Computed properties of Pb3Zn4S5Se2 (R3m)

This crystal was derived from Mg3Zn4S5Se2 (R3m; itself made from ZnS by substitution) by replacing Mg by Pb.

How was it computed?
r2SCAN: meta-GGA DFT (VASP), gave the structure
HSE06: hybrid DFT (VASP), at the r2SCAN geometry

Computing times, on virtual CPUs of a shared AMD EPYC server
Method | k-points | One run
r2SCAN (VASP) | 7×7×7 | 9.2 min on 16 CPUs
HSE06 (VASP) | 4×4×4 | 61 min on 16 CPUs
One run is the wall time to compute the 14-atom cell from scratch, at fixed geometry with those k-points, plus any analysis of its bands, orbitals and charges, which differs between methods.

An atom moved by 0.9 Å as the cell relaxed, so its bonds may not be those that it was built with. A machine-learned potential finds that this structure, once disturbed, distorts and gains at least 53 meV per atom. Spin-orbit coupling is left out of the properties listed below, though the crystal holds Pb. The formation energy's elemental references include the S8 molecule.

Where are the atoms?
The crystal is trigonal (R3m). Its primitive cell in POSCAR format:
Pb3Zn4S5Se2
1.0
-1.9625 3.3991 0
1.9625 3.3991 0
-1.9625 -1.133 -27.0446
Pb S Zn Se
3 5 4 2
Direct
0.0108 0.9785 0.9677
0.5193 0.9614 0.442
0.2828 0.4344 0.1515
0.0513 0.8975 0.8462
0.7558 0.4883 0.7325
0.4601 0.0797 0.6196
0.5601 0.8797 0.3196
0.9311 0.1377 0.2066
0.7255 0.5491 0.8236
0.4296 0.1408 0.7111
0.8002 0.3997 0.5995
0.9009 0.1982 0.2973
0.8322 0.3356 0.5033
0.3235 0.3529 0.0294

What is known of its stability?
At 0 K, the machine-learned potential MACE-MPA-0 finds a vibration that is very soft or unstable.

What does the calculation predict?
Property | r2SCAN | HSE06
Band gap (eV) | 0.41 | 0.80
Formation energy (eV/atom) | −0.685 | n/a
Volume per atom (Å³) | 25.77 | n/a
Harmonic-mean electron mass (m_e) | 0.852 | n/a

In r2SCAN the gap is indirect; the valence edge is mainly S p and Se p. Local-orbital WC in the program SIESTA disagrees on the band gap, giving 0.15 eV. PBEsol in the program VASP disagrees on the band gap, giving 0.15 eV. mBJ in the program VASP has no result, as it failed a test of convergence.